Relaxed structures: CuO2Br

Films of CuO2Br with (11-20) faces were cut to different thicknesses. Each has the bulk's composition, and bare surfaces. Indices refer to the conventional cell of the ordered crystal (R-3m). The in-plane lattice was held at the bulk's, and all atoms relaxed.

CuO2Br (R-3m), spin-polarized, relaxed in PBEsol:
{"group": "R-3m", "cell": {"a": 3.148, "c": 17.523}, "sites": [["Br", "3a", 0, 0, 0], ["Cu", "3b", 0, 0, 0.5], ["O", "6c", 0, 0, 0.1128]]}

The (11-20) surface of CuO2Br (R-3m), 4.7 Å film, spin-polarized, relaxed in PBEsol:
12
Lattice="6.1174 0 0 -1.6204 5.2068 0 0 0 16.1484" pbc="T T F"
Br -0.81 2.603 6.487
O 3.508 1.794 6.561
O 0.989 3.413 6.561
Cu 3.059 0 6.707
Br 0 0 8.074
O 1.773 0.754 8.074
Cu 2.249 2.603 8.074
O 2.724 4.452 8.074
Cu 3.059 0 9.442
O 3.508 1.794 9.588
O 0.989 3.413 9.588
Br -0.81 2.603 9.661

The (11-20) surface of CuO2Br (R-3m), 6.3 Å film, spin-polarized, relaxed in PBEsol:
16
Lattice="6.1174 0 0 -1.6204 5.2068 0 0 0 17.7226" pbc="T T F"
O 3.513 1.787 6.521
Br -0.81 2.603 6.454
O 0.984 3.419 6.521
Cu 3.059 0 6.739
Br 0 0 8.049
Cu 2.249 2.603 7.977
O 1.812 0.71 8.129
O 2.685 4.497 8.129
O 3.495 1.894 9.594
O 1.002 3.313 9.594
Cu 3.059 0 9.746
Br -0.81 2.603 9.673
Cu 2.249 2.603 10.984
O 1.795 0.816 11.201
O 2.702 4.391 11.201
Br 0 0 11.269

The (11-20) surface of CuO2Br (R-3m), 7.9 Å film, spin-polarized, relaxed in PBEsol:
20
Lattice="6.1174 0 0 -1.6204 5.2068 0 0 0 19.2968" pbc="T T F"
O 3.49 1.798 6.545
Br -0.81 2.603 6.457
O 1.007 3.408 6.545
Cu 3.059 0 6.715
Cu 2.249 2.603 8.025
Br 0 0 8.053
O 1.813 0.688 8.117
O 2.684 4.519 8.117
Cu 3.059 0 9.648
O 3.432 1.977 9.648
Br -0.81 2.603 9.648
O 1.065 3.229 9.648
Br 0 0 11.244
O 1.813 0.688 11.18
O 2.684 4.519 11.18
Cu 2.249 2.603 11.272
Cu 3.059 0 12.582
O 3.49 1.798 12.752
Br -0.81 2.603 12.84
O 1.007 3.408 12.752

The (11-20) surface of CuO2Br (R-3m), 9.4 Å film, spin-polarized, relaxed in PBEsol:
24
Lattice="6.1174 0 0 -1.6204 5.2068 0 0 0 20.871" pbc="T T F"
O 3.493 1.796 6.539
Br -0.81 2.603 6.451
O 1.004 3.411 6.539
Cu 3.059 0 6.724
Cu 2.249 2.603 8.001
Br 0 0 8.052
O 1.82 0.687 8.134
O 2.677 4.52 8.134
O 3.435 1.984 9.62
Br -0.81 2.603 9.632
O 1.062 3.223 9.62
Cu 3.059 0 9.683
Br 0 0 11.239
Cu 2.249 2.603 11.188
O 1.872 0.62 11.251
O 2.625 4.587 11.251
O 3.488 1.916 12.737
O 1.009 3.291 12.737
Br -0.81 2.603 12.819
Cu 3.059 0 12.87
Cu 2.249 2.603 14.147
O 1.815 0.808 14.332
O 2.682 4.399 14.332
Br 0 0 14.42
